Crystal record: LaPd4In2 (I4/mmm)

The starting structure is a calculated one from the Alexandria database (agm006074736).

Method
Our DFT code relaxed the cell in r2SCAN, with our DFT code's soft PAW datasets, plane waves to 500 eV, Gaussian smearing of 0.1 eV. That geometry also served for the hybrid HSE06 (our DFT code). A copy was also relaxed with PBEsol (our DFT code) and the machine-learned potential MACE-MPA-0.

Computing times, on virtual CPUs of a shared AMD EPYC server
Method | k-points | One run
r2SCAN (our DFT code) | 9×9×9 | 56 s on 1 CPU
r2SCAN (VASP) | 9×9×9 | not given
PBEsol (our DFT code) | 9×9×9 | 43 s on 1 CPU
OFR2 (VASP) | 9×9×9 | not given
r2SCAN+SOC (our DFT code) | 9×9×9 | 80 s on 2 CPUs
HSE06 (our DFT code) | 9×9×9 | 43 s on 16 CPUs
MACE-MPA-0 | n/a | under 1 s on 1 CPU
One run is the wall time to compute the 7-atom cell from scratch, at fixed geometry with those k-points, plus any analysis of its bands, orbitals and charges, which differs between methods.

HSE06 tends to make a metal's bands too wide and its moments too large, so a GGA is often nearer to measurement. The density of states is a broadened average over interpolated bands, and can be 20% or more from the value at the Fermi level itself.

Properties
Formation energy (eV/atom): r2SCAN gives −0.760, PBEsol gives −0.691, MACE-MPA-0 gives −0.692
Volume per atom (Å³): r2SCAN gives 19.27, PBEsol gives 18.74, MACE-MPA-0 gives 19.93
Bulk modulus (GPa): PBEsol gives 124, MACE-MPA-0 gives 96
Density of states at E_F (states/eV per atom): r2SCAN gives 0.44, HSE06 gives 0.36, PBEsol gives 0.46
Shear modulus (GPa): PBEsol gives 35, MACE-MPA-0 gives 33
Debye temperature from elasticity (K): PBEsol gives 236, MACE-MPA-0 gives 232
Highest phonon at Γ (cm⁻¹): PBEsol gives 228, MACE-MPA-0 gives 204

It has no band gap in r2SCAN. It has none in HSE06 either.

Stability
At 0 K, PBEsol finds no imaginary vibration at the zone centre.

Structure
data_LaPd4In2
_symmetry_space_group_name_H-M 'I4/mmm'
_symmetry_Int_Tables_number 139
_cell_length_a 6.849
_cell_length_b 6.849
_cell_length_c 5.75
_cell_angle_alpha 90
_cell_angle_beta 90
_cell_angle_gamma 90
loop_
_atom_site_label
_atom_site_fract_x
_atom_site_fract_y
_atom_site_fract_z
Pd1 0.2986 0.2986 0
In1 0 0.5 0.25
La1 0 0 0